Computed properties of HfPd2Mg (P63/mmc)

This crystal was modelled from HfPd2Al (P63/mmc) by replacing Al by Mg.

How was it computed?
r2SCAN: meta-GGA DFT (our DFT code), gave the structure
PBEsol: plane-wave DFT (our DFT code), relaxed for itself

Computing times, on virtual CPUs of a shared AMD EPYC server
Method | k-points | One run
r2SCAN (our DFT code) | 10×10×4 | 41 s on 1 CPU
PBEsol (our DFT code) | 10×10×4 | 27 s on 1 CPU
LAK (VASP) | 10×10×4 | not given
HSE06 (our DFT code) | 8×8×3 | 40 s on 6 CPUs
HISS (our DFT code) | 8×8×3 | 35 s on 6 CPUs
One run is the wall time to compute the 8-atom cell from scratch, at fixed geometry with those k-points, plus any analysis of its bands, orbitals and charges, which differs between methods.

The resistivity is only the part that phonons cause in a perfect, ordered crystal, by the Boltzmann equation with harmonic phonons and no thermal expansion. In tests, half of 74 compounds measured 1.1 to 2 times r2SCAN's value, or 1.2 to 2.1 times PBEsol's, in part from their defects. A quarter measured more, carbides often several times as much, and a few about a third less than was computed. Spin-orbit coupling is left out, and can matter with Hf: in tests with Ta, W, Re, Ir and Pt, leaving it out put the resistivity 4 to 36% low. The mean over directions is the inverse of the mean conductivity, and is near a polycrystal's value.

What does the calculation predict?
Property | r2SCAN | PBEsol
Formation energy (eV/atom) | −0.645 | −0.633
Volume per atom (Å³) | 17.59 | 17.31
Resistivity from phonons at 300 K (mean over directions), in μΩ cm | 21.0 | 19.6
Bulk modulus (GPa) | n/a | 137

It has no band gap in r2SCAN. It has none in HSE06 or HISS either. GAM in the program VASP disagrees on the formation energy, giving −0.326 eV/atom.

What is known of its stability?
At 0 K, r2SCAN finds no imaginary vibration in a supercell of 256 atoms.

Where are the atoms?
The crystal is hexagonal (P63/mmc). Its primitive cell in extended XYZ format, in Å:
8
Lattice="4.3609 0 0 -2.1805 3.7767 0 0 0 8.5439" pbc="T T T"
Mg 0 0 0
Mg 0 0 4.272
Pd 0 2.518 5.042
Pd 2.18 1.259 3.502
Pd 2.18 1.259 0.77
Pd 0 2.518 7.774
Hf 0 2.518 2.136
Hf 2.18 1.259 6.408